Relaxed structures: Sr3Pd3Si

One point defect at a time was put into Sr3Pd3Si: Si vacancy; Pd vacancy (next to 2 Pd); Si interstitial. The perfect cell has 28 atoms. Its lattice was held, and the atoms relaxed.

Sr3Pd3Si (P-1), relaxed in r2SCAN:
{"group": "P-1", "cell": {"a": 4.368, "b": 6.155, "c": 14.536, "alpha": 88.62, "beta": 81.36, "gamma": 69.22}, "sites": [["Pd", "2i", 0.1616, 0.1379, 0.5386], ["Pd", "2i", 0.317, 0.119, 0.2467], ["Pd", "2i", 0.4715, 0.135, 0.9223], ["Si", "2i", 0.3472, 0.9137, 0.3922], ["Sr", "2i", 0.0156, 0.7417, 0.227], ["Sr", "2i", 0.1775, 0.7214, 0.924], ["Sr", "2i", 0.366, 0.6526, 0.6151]]}

Sr3Pd3Si (P-1), relaxed in PBEsol:
{"group": "P-1", "cell": {"a": 4.326, "b": 6.054, "c": 14.381, "alpha": 88.5, "beta": 81.35, "gamma": 69.06}, "sites": [["Pd", "2i", 0.1586, 0.1442, 0.5383], ["Pd", "2i", 0.3176, 0.1196, 0.2449], ["Pd", "2i", 0.4707, 0.1362, 0.9226], ["Si", "2i", 0.3464, 0.9162, 0.3913], ["Sr", "2i", 0.0179, 0.7376, 0.2265], ["Sr", "2i", 0.1778, 0.7209, 0.9239], ["Sr", "2i", 0.3666, 0.651, 0.6154]]}

Sr3Pd3Si (P-1), relaxed in r2SCAN+D3(BJ)-ATM:
{"group": "P-1", "cell": {"a": 4.346, "b": 6.101, "c": 14.471, "alpha": 88.53, "beta": 81.36, "gamma": 69.13}, "sites": [["Pd", "2i", 0.16, 0.1413, 0.5385], ["Pd", "2i", 0.3158, 0.1224, 0.2458], ["Pd", "2i", 0.4702, 0.1374, 0.9224], ["Si", "2i", 0.3469, 0.9149, 0.3918], ["Sr", "2i", 0.0166, 0.7397, 0.227], ["Sr", "2i", 0.1781, 0.7204, 0.9238], ["Sr", "2i", 0.367, 0.6506, 0.6151]]}

A neutral Si vacancy in Sr3Pd3Si (P-1), 28-atom cell, relaxed in r2SCAN:
27
Lattice="-5.754 2.1838 0.0044 5.754 6.5514 -0.0044 -0.4657 -2.1838 -14.3639" pbc="T T T"
Pd 0.332 -0.01 -13.256
Sr -2.028 2.185 -13.289
Sr 3.736 4.368 -13.295
Pd 0.352 4.377 -13.234
Sr -4.638 0.007 -11.079
Sr 1.12 2.169 -11.11
Pd -1.04 0.007 -10.815
Pd -1.035 4.353 -10.816
Sr 3.43 4.355 -8.897
Sr -2.311 2.184 -8.778
Si 0.15 0.004 -8.709
Si 0.146 4.359 -8.709
Pd 0.482 6.55 -7.8
Pd 0.647 2.181 -7.733
Pd -1.143 0.079 -6.652
Pd -1.167 4.269 -6.668
Si -0.692 2.18 -5.643
Sr 1.717 4.492 -5.602
Sr -4.045 2.055 -5.496
Pd 0.566 2.222 -3.588
Sr -1.538 4.443 -3.343
Sr 4.233 6.511 -3.276
Pd 0.977 6.52 -3.23
Pd -0.771 2.206 -1.161
Sr -4.127 2.182 -1.099
Sr 1.61 4.376 -1.091
Pd -0.817 6.543 -1.108

A neutral Si vacancy in Sr3Pd3Si (P-1), 28-atom cell, relaxed in PBEsol:
27
Lattice="-5.6539 2.1632 0.0089 5.6539 6.4896 -0.0089 -0.446 -2.1632 -14.2099" pbc="T T T"
Sr 3.681 4.327 -13.157
Pd 0.341 -0.011 -13.114
Sr -1.981 2.163 -13.143
Pd 0.366 4.337 -13.09
Sr -4.533 0.009 -10.956
Sr 1.132 2.145 -10.994
Pd -1.018 0.01 -10.714
Pd -1.01 4.307 -10.714
Sr 3.359 4.317 -8.82
Sr -2.271 2.16 -8.681
Si 0.139 0.003 -8.614
Si 0.13 4.317 -8.611
Pd 0.465 6.487 -7.677
Pd 0.693 2.162 -7.641
Pd -1.153 0.062 -6.573
Pd -1.194 4.245 -6.596
Si -0.666 2.163 -5.588
Sr 1.71 4.455 -5.543
Sr -3.966 2.029 -5.427
Pd 0.572 2.207 -3.544
Sr -1.519 4.407 -3.313
Sr 4.162 6.446 -3.243
Pd 0.956 6.454 -3.208
Pd -0.75 2.187 -1.153
Sr -4.042 2.163 -1.092
Sr 1.592 4.333 -1.083
Pd -0.79 6.48 -1.093

A neutral Si vacancy in Sr3Pd3Si (P-1), 28-atom cell, relaxed in r2SCAN+D3(BJ)-ATM:
27
Lattice="-5.7005 2.1731 0.0084 5.7005 6.5194 -0.0084 -0.4512 -2.1731 -14.2993" pbc="T T T"
Pd 0.352 -0.01 -13.197
Sr -2.005 2.174 -13.224
Sr 3.706 4.347 -13.237
Pd 0.372 4.356 -13.175
Sr 1.129 2.158 -11.058
Sr -4.577 0.008 -11.023
Pd -1.041 0.009 -10.775
Pd -1.035 4.331 -10.776
Sr 3.394 4.336 -8.862
Si 0.15 0.005 -8.671
Sr -2.293 2.173 -8.735
Si 0.145 4.337 -8.669
Pd 0.494 6.518 -7.754
Pd 0.669 2.171 -7.692
Pd -1.148 0.073 -6.617
Pd -1.175 4.257 -6.633
Si -0.678 2.172 -5.615
Sr 1.727 4.469 -5.582
Sr -3.997 2.041 -5.469
Pd 0.589 2.214 -3.564
Sr -1.533 4.42 -3.333
Sr 4.196 6.479 -3.267
Pd 0.968 6.485 -3.228
Pd -0.775 2.195 -1.156
Sr -4.081 2.172 -1.095
Sr 1.601 4.353 -1.089
Pd -0.816 6.51 -1.104

A neutral Pd vacancy (next to 2 Pd) in Sr3Pd3Si (P-1), 28-atom cell, relaxed in r2SCAN:
27
Lattice="-5.754 2.1838 0.0044 5.754 6.5514 -0.0044 -0.4657 -2.1838 -14.3639" pbc="T T T"
Pd 0.367 0.004 -13.255
Sr -2.052 2.145 -13.174
Pd 0.394 4.366 -13.212
Sr 3.746 4.395 -13.214
Sr -4.637 -0.003 -11.078
Sr 1.129 2.182 -11.094
Pd -1.052 -0.003 -10.822
Pd -1.062 4.361 -10.839
Sr -2.285 2.18 -8.832
Sr 3.46 4.366 -8.839
Si 0.219 -0.001 -8.733
Si 0.206 4.364 -8.74
Pd 0.543 2.182 -7.737
Pd 0.53 6.549 -7.737
Pd -1.012 0 -6.629
Pd -1.026 4.361 -6.641
Si -0.678 2.184 -5.63
Si -0.712 6.545 -5.642
Sr -3.93 2.179 -5.545
Sr 1.809 4.37 -5.548
Pd 0.663 6.539 -3.603
Pd 0.59 2.198 -3.54
Sr -1.599 4.367 -3.324
Sr 4.227 6.543 -3.299
Sr -4.128 2.17 -1.081
Pd -0.825 2.2 -1.11
Sr 1.415 4.425 -1.085

A neutral Pd vacancy (next to 2 Pd) in Sr3Pd3Si (P-1), 28-atom cell, relaxed in PBEsol:
27
Lattice="-5.6539 2.1632 0.0089 5.6539 6.4896 -0.0089 -0.446 -2.1632 -14.2099" pbc="T T T"
Pd 0.379 0.006 -13.12
Pd 0.392 4.322 -13.099
Sr 3.685 4.351 -13.082
Sr -2.005 2.129 -13.045
Sr -4.528 -0.004 -10.967
Sr 1.135 2.163 -10.983
Pd -1.029 -0.004 -10.736
Pd -1.037 4.322 -10.75
Sr 3.396 4.326 -8.753
Si 0.201 -0.001 -8.655
Sr -2.253 2.161 -8.738
Si 0.19 4.324 -8.66
Pd 0.571 2.162 -7.65
Pd 0.557 6.488 -7.647
Pd -1.022 0.001 -6.558
Pd -1.035 4.32 -6.568
Si -0.643 2.164 -5.551
Si -0.676 6.484 -5.559
Sr -3.846 2.157 -5.471
Sr 1.794 4.33 -5.487
Pd 0.592 2.18 -3.472
Pd 0.657 6.475 -3.522
Sr -1.584 4.325 -3.275
Sr 4.135 6.483 -3.256
Sr -4.059 2.151 -1.068
Pd -0.819 2.178 -1.094
Sr 1.412 4.371 -1.079

A neutral Pd vacancy (next to 2 Pd) in Sr3Pd3Si (P-1), 28-atom cell, relaxed in r2SCAN+D3(BJ)-ATM:
27
Lattice="-5.7005 2.1731 0.0084 5.7005 6.5194 -0.0084 -0.4512 -2.1731 -14.2993" pbc="T T T"
Pd 0.387 0.005 -13.197
Pd 0.397 4.345 -13.167
Sr 3.713 4.37 -13.163
Sr -2.028 2.138 -13.12
Sr -4.577 -0.005 -11.028
Sr 1.134 2.173 -11.046
Pd -1.053 -0.004 -10.786
Pd -1.065 4.342 -10.802
Sr -2.27 2.169 -8.792
Sr 3.422 4.346 -8.801
Si 0.216 0 -8.7
Si 0.204 4.343 -8.707
Pd 0.561 2.171 -7.7
Pd 0.547 6.517 -7.699
Pd -1.015 0.001 -6.6
Pd -1.03 4.34 -6.612
Si -0.661 2.173 -5.597
Si -0.694 6.513 -5.607
Sr -3.877 2.167 -5.516
Sr 1.808 4.35 -5.525
Pd 0.675 6.506 -3.564
Pd 0.609 2.189 -3.512
Sr -1.59 4.348 -3.3
Sr 4.181 6.509 -3.281
Sr -4.09 2.156 -1.078
Pd -0.827 2.188 -1.104
Sr 1.416 4.403 -1.084

A neutral Si interstitial in Sr3Pd3Si (P-1), 28-atom cell, relaxed in r2SCAN:
29
Lattice="-5.754 2.1838 0.0044 5.754 6.5514 -0.0044 -0.4657 -2.1838 -14.3639" pbc="T T T"
Pd 0.486 4.314 -13.655
Sr -2.113 2.24 -13.266
Pd 0.14 0.02 -13.149
Sr 3.755 4.313 -12.909
Sr -4.555 0.016 -11.076
Sr 1.106 2.172 -11.142
Pd -0.9 4.347 -10.914
Pd -1.084 0.013 -10.718
Sr -2.211 2.219 -8.836
Si 0.327 4.389 -8.777
Sr 3.558 4.352 -8.767
Si 0.325 -0.012 -8.737
Pd 0.646 2.19 -7.787
Pd 0.662 6.553 -7.708
Pd -0.914 -0.016 -6.65
Pd -0.887 4.391 -6.651
Si -0.621 2.207 -5.737
Si -0.503 6.529 -5.553
Sr -3.836 2.187 -5.537
Sr 1.932 4.383 -5.505
Pd 0.713 2.215 -3.689
Sr -1.391 0.011 -3.537
Sr -1.535 4.391 -3.284
Pd 0.973 6.515 -3.167
Sr -4.561 2.522 -1.094
Sr 1.302 3.951 -1.121
Si 2.623 6.522 -1.15
Pd -1.349 6.937 -1.068
Pd -1.51 1.85 -0.978

A neutral Si interstitial in Sr3Pd3Si (P-1), 28-atom cell, relaxed in PBEsol:
29
Lattice="-5.6539 2.1632 0.0089 5.6539 6.4896 -0.0089 -0.446 -2.1632 -14.2099" pbc="T T T"
Pd 0.48 4.277 -13.484
Sr -2.076 2.22 -13.133
Pd 0.14 0.023 -13.03
Sr 3.704 4.273 -12.771
Sr -4.451 0.015 -10.963
Sr 1.125 2.147 -11.032
Pd -0.876 4.293 -10.827
Pd -1.057 0.02 -10.623
Si 0.315 -0.018 -8.652
Sr -2.17 2.194 -8.734
Si 0.313 4.347 -8.695
Sr 3.501 4.305 -8.689
Pd 0.683 2.168 -7.703
Pd 0.694 6.487 -7.614
Pd -0.918 -0.028 -6.578
Pd -0.891 4.353 -6.572
Si -0.588 2.183 -5.667
Sr -3.758 2.188 -5.458
Sr 1.928 4.314 -5.454
Si -0.438 6.462 -5.453
Pd 0.652 2.206 -3.597
Sr -1.41 0.006 -3.514
Sr -1.531 4.361 -3.225
Pd 0.913 6.453 -3.148
Sr -4.489 2.489 -1.09
Sr 1.271 3.937 -1.099
Si 2.585 6.465 -1.13
Pd -1.294 6.865 -1.067
Pd -1.453 1.848 -0.99

A neutral Si interstitial in Sr3Pd3Si (P-1), 28-atom cell, relaxed in r2SCAN+D3(BJ)-ATM:
29
Lattice="-5.7005 2.1731 0.0084 5.7005 6.5194 -0.0084 -0.4512 -2.1731 -14.2993" pbc="T T T"
Pd 0.491 4.294 -13.572
Sr -2.09 2.227 -13.206
Pd 0.169 0.021 -13.089
Sr 3.731 4.297 -12.852
Sr 1.124 2.164 -11.093
Sr -4.495 0.014 -11.025
Pd -0.901 4.321 -10.878
Pd -1.082 0.018 -10.681
Sr -2.193 2.207 -8.792
Si 0.324 -0.013 -8.703
Sr 3.522 4.331 -8.73
Si 0.324 4.368 -8.744
Pd 0.665 2.179 -7.751
Pd 0.679 6.52 -7.67
Pd -0.92 -0.019 -6.622
Pd -0.891 4.37 -6.621
Si -0.608 2.195 -5.709
Sr -3.79 2.181 -5.508
Sr 1.931 4.352 -5.487
Si -0.482 6.496 -5.517
Pd 0.71 2.205 -3.655
Sr -1.39 0.01 -3.525
Sr -1.531 4.369 -3.262
Pd 0.955 6.483 -3.163
Sr -4.522 2.511 -1.088
Sr 1.286 3.934 -1.114
Si 2.601 6.49 -1.142
Pd -1.321 6.887 -1.068
Pd -1.487 1.862 -0.985
